Relaxed structures: Sr2RuNbO6

In Sr2RuNbO6, every Ru atom was replaced by Al, Sc, Ti or Bi. Each began in the structure of Sr2RuNbO6, and the atoms and the lattice relaxed within its symmetry.

Sr2AlNbO6 (P4/mmm), relaxed in PBEsol (GPAW):
{"group": "P4/mmm", "cell": {"a": 5.473, "c": 3.952}, "sites": [["Al", "1c", 0.5, 0.5, 0], ["Nb", "1a", 0, 0, 0], ["O", "1b", 0, 0, 0.5], ["O", "1d", 0.5, 0.5, 0.5], ["O", "4j", 0.2518, 0.2518, 0], ["Sr", "2e", 0, 0.5, 0.5]]}

Sr2ScNbO6 (P4/mmm), unstable to distortion according to a learned potential, relaxed in PBEsol (GPAW):
{"group": "P4/mmm", "cell": {"a": 5.701, "c": 4.033}, "sites": [["Nb", "1a", 0, 0, 0], ["O", "1b", 0, 0, 0.5], ["O", "1d", 0.5, 0.5, 0.5], ["O", "4j", 0.2412, 0.2412, 0], ["Sc", "1c", 0.5, 0.5, 0], ["Sr", "2e", 0, 0.5, 0.5]]}

Sr2BiNbO6 (P4/mmm), unstable to distortion according to a learned potential, relaxed in PBEsol (GPAW):
{"group": "P4/mmm", "cell": {"a": 5.983, "c": 4.275}, "sites": [["Bi", "1c", 0.5, 0.5, 0], ["Nb", "1a", 0, 0, 0], ["O", "1b", 0, 0, 0.5], ["O", "1d", 0.5, 0.5, 0.5], ["O", "4j", 0.2285, 0.2285, 0], ["Sr", "2e", 0, 0.5, 0.5]]}

Sr2AlNbO6 (P4/mmm), held on the lattice of Sr2RuNbO6, relaxed in PBEsol (GPAW):
{"group": "P4/mmm", "cell": {"a": 5.589, "c": 3.966}, "sites": [["Al", "1c", 0.5, 0.5, 0], ["Nb", "1a", 0, 0, 0], ["O", "1b", 0, 0, 0.5], ["O", "1d", 0.5, 0.5, 0.5], ["O", "4j", 0.2499, 0.2499, 0], ["Sr", "2e", 0, 0.5, 0.5]]}
